Relaxed structures: TaW3Se8

A uniaxial stress strained TaW3Se8 along [11-20]. Positive strain is tensile. The atoms and the rest of the lattice relaxed, so that the only stress is the imposed one.

TaW3Se8 (P-6m2), relaxed in r2SCAN+D3(BJ) (VASP):
{"group": "P-6m2", "cell": {"a": 3.338, "c": 26.011}, "sites": [["Se", "2g", 0, 0, 0.1863], ["Se", "2g", 0, 0, 0.3133], ["Se", "2h", "1/3", "2/3", 0.0635], ["Se", "2h", "1/3", "2/3", 0.4348], ["Ta", "1b", 0, 0, 0.5], ["W", "1a", 0, 0, 0], ["W", "2h", "1/3", "2/3", 0.2498]]}

TaW3Se8 (P-6m2), -2% uniaxial strain along [11-20], relaxed in r2SCAN+D3(BJ) (VASP):
{"group": "Amm2", "cell": {"a": 26.086, "b": 3.272, "c": 5.809}, "sites": [["Se", "4c", 0.0636, 0, 0.6689], ["Se", "4c", 0.1861, 0, 0.9978], ["Se", "4c", 0.3134, 0, 0.9978], ["Se", "4c", 0.4346, 0, 0.6689], ["Ta", "2b", 0.5, 0, 0.0005], ["W", "2a", 0, 0, 0.0007], ["W", "4c", 0.2497, 0, 0.666]]}

TaW3Se8 (P-6m2), -2% uniaxial strain along [11-20], relaxed in rev-vdW-DF2 (VASP):
{"group": "Amm2", "cell": {"a": 26.124, "b": 3.273, "c": 5.81}, "sites": [["Se", "4c", 0.0644, 0, 0.6689], ["Se", "4c", 0.1855, 0, 0.9978], ["Se", "4c", 0.3143, 0, 0.9978], ["Se", "4c", 0.4338, 0, 0.669], ["Ta", "2b", 0.5, 0, 0.0003], ["W", "2a", 0, 0, 0.0006], ["W", "4c", 0.2499, 0, 0.6661]]}

TaW3Se8 (P-6m2), -1% uniaxial strain along [11-20], relaxed in r2SCAN+D3(BJ) (VASP):
{"group": "Amm2", "cell": {"a": 26.048, "b": 3.305, "c": 5.796}, "sites": [["Se", "4c", 0.0636, 0, 0.6678], ["Se", "4c", 0.1861, 0, 0.9989], ["Se", "4c", 0.3133, 0, 0.9989], ["Se", "4c", 0.4347, 0, 0.6677], ["Ta", "2b", 0.5, 0, 0.0002], ["W", "2a", 0, 0, 0.0004], ["W", "4c", 0.2497, 0, 0.6663]]}

TaW3Se8 (P-6m2), -1% uniaxial strain along [11-20], relaxed in rev-vdW-DF2 (VASP):
{"group": "Amm2", "cell": {"a": 26.08, "b": 3.306, "c": 5.798}, "sites": [["Se", "4c", 0.0643, 0, 0.6678], ["Se", "4c", 0.1855, 0, 0.9989], ["Se", "4c", 0.3142, 0, 0.9989], ["Se", "4c", 0.4339, 0, 0.6678], ["Ta", "2b", 0.5, 0, 0.0001], ["W", "2a", 0, 0, 0.0003], ["W", "4c", 0.2498, 0, 0.6664]]}

TaW3Se8 (P-6m2), +1% uniaxial strain along [11-20], relaxed in r2SCAN+D3(BJ) (VASP):
{"group": "Amm2", "cell": {"a": 25.974, "b": 3.372, "c": 5.768}, "sites": [["Se", "4c", 0.0634, 0, 0.3347], ["Se", "4c", 0.1862, 0, 0.9986], ["Se", "4c", 0.313, 0, 0.9986], ["Se", "4c", 0.4348, 0, 0.3347], ["Ta", "2b", 0.5, 0, 0.0006], ["W", "2a", 0, 0, 0.0006], ["W", "4c", 0.2496, 0, 0.3328]]}

TaW3Se8 (P-6m2), +1% uniaxial strain along [11-20], relaxed in rev-vdW-DF2 (VASP):
{"group": "Amm2", "cell": {"a": 26.008, "b": 3.373, "c": 5.771}, "sites": [["Se", "4c", 0.0641, 0, 0.3344], ["Se", "4c", 0.1855, 0, 0.999], ["Se", "4c", 0.3138, 0, 0.999], ["Se", "4c", 0.4341, 0, 0.3343], ["Ta", "2b", 0.5, 0, 0], ["W", "2a", 0, 0, 0.0002], ["W", "4c", 0.2497, 0, 0.3332]]}

TaW3Se8 (P-6m2), +2% uniaxial strain along [11-20], relaxed in r2SCAN+D3(BJ) (VASP):
{"group": "Amm2", "cell": {"a": 25.937, "b": 3.405, "c": 5.753}, "sites": [["Se", "4c", 0.0633, 0, 0.3362], ["Se", "4c", 0.1862, 0, 0.9975], ["Se", "4c", 0.3129, 0, 0.9975], ["Se", "4c", 0.4349, 0, 0.3356], ["Ta", "2b", 0.5, 0, 0.0006], ["W", "2a", 0, 0, 0.0012], ["W", "4c", 0.2495, 0, 0.3324]]}

TaW3Se8 (P-6m2), +2% uniaxial strain along [11-20], relaxed in rev-vdW-DF2 (VASP):
{"group": "Amm2", "cell": {"a": 25.954, "b": 3.407, "c": 5.757}, "sites": [["Se", "4c", 0.0641, 0, 0.3362], ["Se", "4c", 0.1856, 0, 0.9973], ["Se", "4c", 0.3138, 0, 0.9973], ["Se", "4c", 0.4341, 0, 0.3359], ["Ta", "2b", 0.5, 0, 0.0008], ["W", "2a", 0, 0, 0.0012], ["W", "4c", 0.2496, 0, 0.3323]]}

TaW3Se8 (P-6m2), +2% uniaxial strain along [11-20], other dimensions held, relaxed in r2SCAN+D3(BJ) (VASP):
{"group": "Amm2", "cell": {"a": 26.012, "b": 3.405, "c": 5.782}, "sites": [["Se", "4c", 0.063, 0, 0.3354], ["Se", "4c", 0.1865, 0, 0.998], ["Se", "4c", 0.3126, 0, 0.998], ["Se", "4c", 0.4352, 0, 0.3352], ["Ta", "2b", 0.5, 0, 0.0006], ["W", "2a", 0, 0, 0.0009], ["W", "4c", 0.2495, 0, 0.3326]]}

TaW3Se8 (P-6m2), +2% uniaxial strain along [11-20], other dimensions held, relaxed in rev-vdW-DF2 (VASP):
{"group": "Amm2", "cell": {"a": 26.037, "b": 3.407, "c": 5.785}, "sites": [["Se", "4c", 0.0638, 0, 0.3355], ["Se", "4c", 0.1859, 0, 0.9978], ["Se", "4c", 0.3135, 0, 0.9978], ["Se", "4c", 0.4344, 0, 0.3355], ["Ta", "2b", 0.5, 0, 0.0007], ["W", "2a", 0, 0, 0.0008], ["W", "4c", 0.2497, 0, 0.3325]]}
